Tetragonal Ta2RuNi from first principles

Ta2RuNi was built from W2RuNi (P4/mmm) by replacing W by Ta.

How was it computed?
r2SCAN: meta-GGA DFT (our DFT code), gave the structure
HSE06: hybrid DFT (our DFT code), relaxed for itself
PBEsol: plane-wave DFT (our DFT code), relaxed for itself

Computing times, on virtual CPUs of a shared AMD EPYC server
Method | k-points | One run
r2SCAN (our DFT code) | 10×10×10 | 28 s on 1 CPU
r2SCAN (VASP) | 10×10×10 | not given
PBEsol (our DFT code) | 10×10×10 | 26 s on 1 CPU
r2SCAN+rVV10 (our DFT code) | 10×10×10 | 19 s on 1 CPU
HSE06 (our DFT code) | 8×8×8 | 28 s on 4 CPUs
RPA@r2SCAN (VASP) | n/a | not given
PBEsol+DMFT (w2dynamics) | 16×14×14 | not given
One run is the wall time to compute the 4-atom cell from scratch, at fixed geometry with those k-points, plus any analysis of its bands, orbitals and charges, which differs between methods. The RPA's time for a cell covers about twenty starts of its program, on the primitive cell and several k-meshes, which count as one run. DMFT's k-points and times are for primitive cells, which can have fewer atoms, and one run covers its bands and all the iterations of its loop.

A machine-learned potential finds that this structure, once disturbed, distorts and gains at least 7 meV per atom. The properties listed below are for a state with no moment on Ni. HSE06 tends to make a metal's bands too wide and its moments too large, so a GGA is often nearer to measurement. The density of states is a broadened average over interpolated bands, and can be 20% or more from the value at the Fermi level itself.

What does the calculation predict?
Property | r2SCAN | HSE06 | PBEsol
Formation energy (eV/atom) | −0.232 | −0.251 | −0.228
Volume per atom (Å³) | 14.89 | 14.83 | 14.66
Bulk modulus (GPa) | n/a | 247 | 248
Density of states at E_F (states/eV per atom) | 0.80 | 0.62 | 0.83
Shear modulus (GPa) | n/a | 66 | 69
Debye temperature from elasticity (K) | n/a | 292 | 297

It has no band gap in r2SCAN. It has none in HSE06 either. Dynamical mean-field theory (PBEsol+DMFT in w2dynamics; U = 8.5 eV and J = 0.93 eV on Ni d; U = 4.7 eV and J = 0.62 eV on Ru d) describes the paramagnet at 600 K. Such results depend on U and J. The paramagnet is a Fermi liquid. It has a mass enhancement of 1.1 and no large unscreened d moment.

What is known of its stability?
At 0 K, r2SCAN finds no imaginary vibration at the zone centre, though the machine-learned potential PET-OMat-S finds it unstable, with imaginary vibration in a supercell of 32 atoms (down to 54i cm⁻¹). The RPA's numerical error is about 5 meV per atom in a crystal with a clear gap and 15 in one without, or at times three times that, so it doesn't resolve smaller differences. Its formation energies count from magnetic elements whose own energies can be 0.1 to 0.2 eV per atom off. In RPA@r2SCAN (VASP), at the r2SCAN geometry, this crystal's formation energy from the elements is −0.199 eV/atom.

Where are the atoms?
{"space_group": "P4/mmm (No. 123)", "abc_angstrom": [4.037, 4.037, 3.654], "angles": [90, 90, 90], "sites": [["Ni", "1a", 0, 0, 0], ["Ru", "1c", 0.5, 0.5, 0], ["Ta", "2e", 0, 0.5, 0.5]]}